Relaxed structures: MoVTe4

Sheets with different numbers of (100) layers were taken from layered MoVTe4, stacked as in the bulk. Indices refer to the conventional cell of the ordered crystal (Cm). Each sheet stands free in vacuum, and its atoms and in-plane lattice relaxed.

MoVTe4 (Cm), relaxed in r2SCAN+D3(BJ):
{"group": "Cm", "cell": {"a": 14.176, "b": 3.492, "c": 6.384, "beta": 111.01}, "sites": [["Mo", "2a", 0.0142, 0.5, 0.3717], ["Te", "2a", 0.1072, 0.5, 0.8423], ["Te", "2a", 0.1589, 0, 0.3776], ["Te", "2a", 0.3566, 0, 0.9831], ["Te", "2a", 0.404, 0.5, 0.5345], ["V", "2a", 0.4995, 0.5, 0.9997]]}

MoVTe4 (Cm), relaxed in rVV10:
{"group": "Cm", "cell": {"a": 14.451, "b": 3.55, "c": 6.479, "beta": 111.06}, "sites": [["Mo", "2a", 0.0143, 0.5, 0.3712], ["Te", "2a", 0.1079, 0.5, 0.844], ["Te", "2a", 0.159, 0, 0.3787], ["Te", "2a", 0.3565, 0, 0.9819], ["Te", "2a", 0.4033, 0.5, 0.5328], ["V", "2a", 0.4995, 0.5, 0.0002]]}

A sheet of MoVTe4 (Cm), 1 layer, relaxed in r2SCAN+D3(BJ):
6
Lattice="3.3127 0 0 0 6.3647 0 0 0 17.0792" pbc="T T F"
Te 1.656 5.703 6.475
Te 0 2.464 7.008
V 0 6.363 8.451
Mo 1.656 4.069 8.606
Te 1.656 1.579 10.023
Te 0 4.795 10.594

A sheet of MoVTe4 (Cm), 1 layer, relaxed in rVV10:
6
Lattice="3.3732 0 0 0 6.4371 0 0 0 17.0792" pbc="T T F"
Te 1.687 5.779 6.442
Te 0 2.502 6.979
V 0 6.429 8.449
Mo 1.687 4.121 8.61
Te 1.687 1.586 10.041
Te 0 4.839 10.635

A sheet of MoVTe4 (Cm), 2 layers, relaxed in r2SCAN+D3(BJ):
12
Lattice="3.4509 0 0 0 6.3662 0 0 0 23.8278" pbc="T T F"
Te 1.725 5.796 6.585
Te 0 2.523 7.139
V 0 0.04 8.516
Mo 1.725 4.112 8.688
Te 1.725 1.609 9.919
Te 0 4.802 10.62
Te 0 1.89 13.21
Te 1.725 4.973 13.85
V 1.725 2.498 15.116
Mo 0 0.213 15.3
Te 0 4.053 16.61
Te 1.725 0.88 17.249

A sheet of MoVTe4 (Cm), 2 layers, relaxed in rVV10:
12
Lattice="3.4959 0 0 0 6.4524 0 0 0 23.8278" pbc="T T F"
Te 1.748 5.873 6.465
Te 0 2.564 7.021
V 0 0.037 8.432
Mo 1.748 4.173 8.609
Te 1.748 1.627 9.878
Te 0 4.867 10.584
Te 0 1.915 13.248
Te 1.748 5.044 13.889
V 1.748 2.529 15.195
Mo 0 0.22 15.382
Te 0 4.101 16.732
Te 1.748 0.889 17.369

A sheet of MoVTe4 (Cm), 3 layers, relaxed in r2SCAN+D3(BJ):
18
Lattice="3.4696 0 0 0 6.3736 0 0 0 30.5765" pbc="T T F"
Te 1.735 5.788 6.659
Te 0 2.51 7.221
V 0 0.023 8.584
Mo 1.735 4.102 8.758
Te 1.735 1.592 9.983
Te 0 4.791 10.684
Te 0 1.917 13.289
Te 1.735 5.019 13.917
V 1.735 2.54 15.185
Mo 0 0.245 15.384
Te 0 4.091 16.615
Te 1.735 0.945 17.305
Te 1.735 4.461 19.887
Te 0 1.177 20.53
V 0 5.069 21.787
Mo 1.735 2.783 21.974
Te 1.735 0.249 23.266
Te 0 3.451 23.917

A sheet of MoVTe4 (Cm), 3 layers, relaxed in rVV10:
18
Lattice="3.5189 0 0 0 6.461 0 0 0 30.5765" pbc="T T F"
Te 1.759 5.859 6.47
Te 0 2.544 7.033
V 0 0.012 8.43
Mo 1.759 4.156 8.611
Te 1.759 1.602 9.869
Te 0 4.849 10.576
Te 0 1.948 13.243
Te 1.759 5.093 13.875
V 1.759 2.574 15.181
Mo 0 0.255 15.381
Te 0 4.149 16.649
Te 1.759 0.957 17.343
Te 1.759 4.528 19.999
Te 0 1.202 20.644
V 0 5.141 21.939
Mo 1.759 2.829 22.13
Te 1.759 0.252 23.462
Te 0 3.5 24.109
